Relaxed structures: InGa4AlN6

One point defect at a time was put into InGa4AlN6: N vacancy (site 5 of 6); Ga vacancy (site 1 of 4); In-on-Ga antisite (site 2 of 4). The perfect cell has 36 atoms. Its lattice was held, and the atoms relaxed.

InGa4AlN6 (P3m1), relaxed in PBE (VASP):
{"group": "P3m1", "cell": {"a": 3.259, "c": 15.994}, "sites": [["Al", "1c", "2/3", "1/3", 0.0001], ["Ga", "1a", 0, 0, 0.1589], ["Ga", "1a", 0, 0, 0.8408], ["Ga", "1c", "2/3", "1/3", 0.3222], ["Ga", "1c", "2/3", "1/3", 0.6779], ["In", "1a", 0, 0, 0.4994], ["N", "1a", 0, 0, 0.0352], ["N", "1a", 0, 0, 0.3618], ["N", "1a", 0, 0, 0.7175], ["N", "1c", "2/3", "1/3", 0.1988], ["N", "1c", "2/3", "1/3", 0.5562], ["N", "1c", "2/3", "1/3", 0.8813]]}

A neutral N vacancy (site 5 of 6) in InGa4AlN6 (P3m1), 36-atom cell, spin-polarized, relaxed in PBE (VASP):
{"group": "P31m", "cell": {"a": 5.644, "c": 15.994}, "sites": [["Al", "3c", 0, 0.3523, 0.0015], ["Ga", "1a", 0, 0, 0.1479], ["Ga", "1a", 0, 0, 0.8415], ["Ga", "2b", "1/3", "2/3", 0.1617], ["Ga", "2b", "1/3", "2/3", 0.841], ["Ga", "3c", 0, 0.33, 0.3214], ["Ga", "3c", 0, 0.3333, 0.6776], ["In", "1a", 0, 0, 0.4997], ["In", "2b", "1/3", "2/3", 0.4982], ["N", "1a", 0, 0, 0.3616], ["N", "1a", 0, 0, 0.7193], ["N", "2b", "1/3", "2/3", 0.0368], ["N", "2b", "1/3", "2/3", 0.359], ["N", "2b", "1/3", "2/3", 0.7194], ["N", "3c", 0, 0.3294, 0.196], ["N", "3c", 0, 0.3318, 0.8841], ["N", "3c", 0, 0.3344, 0.5569]]}

A neutral Ga vacancy (site 1 of 4) in InGa4AlN6 (P3m1), 36-atom cell, spin-polarized, relaxed in PBE (VASP):
{"group": "P31m", "cell": {"a": 5.644, "c": 15.994}, "sites": [["Al", "3c", 0, 0.3351, 0.0019], ["Ga", "1a", 0, 0, 0.1585], ["Ga", "2b", "1/3", "2/3", 0.1606], ["Ga", "2b", "1/3", "2/3", 0.8375], ["Ga", "3c", 0, 0.332, 0.3225], ["Ga", "3c", 0, 0.3361, 0.6774], ["In", "1a", 0, 0, 0.5002], ["In", "2b", "1/3", "2/3", 0.4979], ["N", "1a", 0, 0, 0.0342], ["N", "1a", 0, 0, 0.363], ["N", "1a", 0, 0, 0.7032], ["N", "2b", "1/3", "2/3", 0.0385], ["N", "2b", "1/3", "2/3", 0.3614], ["N", "2b", "1/3", "2/3", 0.7156], ["N", "3c", 0, 0.3319, 0.1998], ["N", "3c", 0, 0.3358, 0.5551], ["N", "3c", 0, 0.3818, 0.8857]]}

A neutral In-on-Ga antisite (site 2 of 4) in InGa4AlN6 (P3m1), 36-atom cell, relaxed in PBE (VASP):
{"group": "P31m", "cell": {"a": 5.644, "c": 15.994}, "sites": [["Al", "1a", 0, 0, 0.0001], ["Al", "2b", "1/3", "2/3", 0.0021], ["Ga", "1a", 0, 0, 0.3223], ["Ga", "2b", "1/3", "2/3", 0.3202], ["Ga", "2b", "1/3", "2/3", 0.6788], ["Ga", "3c", 0, 0.6619, 0.8434], ["Ga", "3c", 0, 0.6679, 0.1589], ["In", "1a", 0, 0, 0.6772], ["In", "3c", 0, 0.6595, 0.4965], ["N", "1a", 0, 0, 0.1991], ["N", "1a", 0, 0, 0.5445], ["N", "1a", 0, 0, 0.8808], ["N", "2b", "1/3", "2/3", 0.1975], ["N", "2b", "1/3", "2/3", 0.5567], ["N", "2b", "1/3", "2/3", 0.8843], ["N", "3c", 0, 0.6425, 0.7212], ["N", "3c", 0, 0.6646, 0.3597], ["N", "3c", 0, 0.6678, 0.0359]]}
